Relaxed structures: NaPt3B

One point defect at a time was put into NaPt3B: B vacancy; Na vacancy (20-fold site); Na vacancy (14-fold site). The perfect cell has 30 atoms. Its lattice was held, and the atoms relaxed.

NaPt3B (P6/mmm), relaxed in PBE (VASP):
{"group": "P6/mmm", "cell": {"a": 5.598, "c": 5.57}, "sites": [["B", "2d", "1/3", "2/3", 0.5], ["Na", "1a", 0, 0, 0], ["Na", "1b", 0, 0, 0.5], ["Pt", "6i", 0, 0.5, 0.2427]]}

A neutral B vacancy in NaPt3B (P6/mmm), 30-atom cell, relaxed in PBE (VASP):
{"group": "R32", "cell": {"a": 9.696, "c": 16.711}, "sites": [["B", "6c", 0, 0, 0.3333], ["B", "9d", 0, 0.6784, 0], ["Na", "9d", 0, 0.331, 0], ["Na", "9e", 0, 0.3331, 0.5], ["Pt", "18f", 0.0002, 0.8397, 0.9138], ["Pt", "18f", 0.0022, 0.8329, 0.5809], ["Pt", "18f", 0.0025, 0.8335, 0.7519]]}

A neutral Na vacancy (20-fold site) in NaPt3B (P6/mmm), 30-atom cell, relaxed in r2SCAN (VASP):
{"group": "R-3m", "cell": {"a": 9.62, "c": 16.622}, "sites": [["B", "18g", 0, 0.3331, 0.5], ["Na", "3a", 0, 0, 0], ["Na", "6c", 0, 0, 0.1722], ["Na", "6c", 0, 0, 0.3542], ["Pt", "18h", 0.0001, 0.5001, 0.4136], ["Pt", "18h", 0.0017, 0.5008, 0.748], ["Pt", "18h", 0.0018, 0.5009, 0.9193]]}

A neutral Na vacancy (20-fold site) in NaPt3B (P6/mmm), 30-atom cell, relaxed in PBE (VASP):
{"group": "R-3m", "cell": {"a": 9.696, "c": 16.711}, "sites": [["B", "18g", 0, 0.3329, 0.5], ["Na", "3a", 0, 0, 0], ["Na", "6c", 0, 0, 0.1731], ["Na", "6c", 0, 0, 0.3549], ["Pt", "18h", 0.0001, 0.5, 0.4138], ["Pt", "18h", 0.0018, 0.5009, 0.7482], ["Pt", "18h", 0.002, 0.501, 0.9191]]}

A neutral Na vacancy (14-fold site) in NaPt3B (P6/mmm), 30-atom cell, relaxed in PBE (VASP):
{"group": "R-3m", "cell": {"a": 9.696, "c": 16.711}, "sites": [["B", "18g", 0, 0.3334, 0.5], ["Na", "3b", 0, 0, 0.5], ["Na", "6c", 0, 0, 0.141], ["Na", "6c", 0, 0, 0.3268], ["Pt", "18h", 0, 0.5, 0.9189], ["Pt", "18h", 0.002, 0.501, 0.2531], ["Pt", "18h", 0.0022, 0.5011, 0.4142]]}
